Relaxed structures: LiNO3

A uniaxial stress strained LiNO3 along [11-20]. Positive strain is tensile. The atoms and the rest of the lattice relaxed, so that the only stress is the imposed one.

LiNO3 (R-3c), +0.75% uniaxial strain along [11-20], relaxed in PBEsol (VASP):
{"group": "C2/c", "cell": {"a": 8.104, "b": 4.723, "c": 5.649, "beta": 118.67}, "sites": [["Li", "4d", 0.25, 0.25, 0.5], ["N", "4e", 0, 0.2499, 0.75], ["O", "4e", 0, 0.017, 0.25], ["O", "8f", 0.1345, 0.3835, 0.7495]]}

LiNO3 (R-3c), +1.5% uniaxial strain along [11-20], relaxed in PBEsol (VASP):
{"group": "C2/c", "cell": {"a": 8.088, "b": 4.759, "c": 5.646, "beta": 118.73}, "sites": [["Li", "4d", 0.25, 0.25, 0.5], ["N", "4e", 0, 0.2496, 0.75], ["O", "4e", 0, 0.0153, 0.25], ["O", "8f", 0.1345, 0.3824, 0.7489]]}

LiNO3 (R-3c), +2.25% uniaxial strain along [11-20], relaxed in PBEsol (VASP):
{"group": "C2/c", "cell": {"a": 8.072, "b": 4.794, "c": 5.643, "beta": 118.78}, "sites": [["Li", "4d", 0.25, 0.25, 0.5], ["N", "4e", 0, 0.2493, 0.75], ["O", "4e", 0, 0.0137, 0.25], ["O", "8f", 0.1345, 0.3813, 0.7483]]}

LiNO3 (R-3c), +2.25% uniaxial strain along [11-20], other dimensions held, relaxed in PBEsol (VASP):
{"group": "C2/c", "cell": {"a": 8.12, "b": 4.794, "c": 5.653, "beta": 118.61}, "sites": [["Li", "4d", 0.25, 0.25, 0.5], ["N", "4e", 0, 0.2494, 0.75], ["O", "4e", 0, 0.0137, 0.25], ["O", "8f", 0.1339, 0.3813, 0.7485]]}
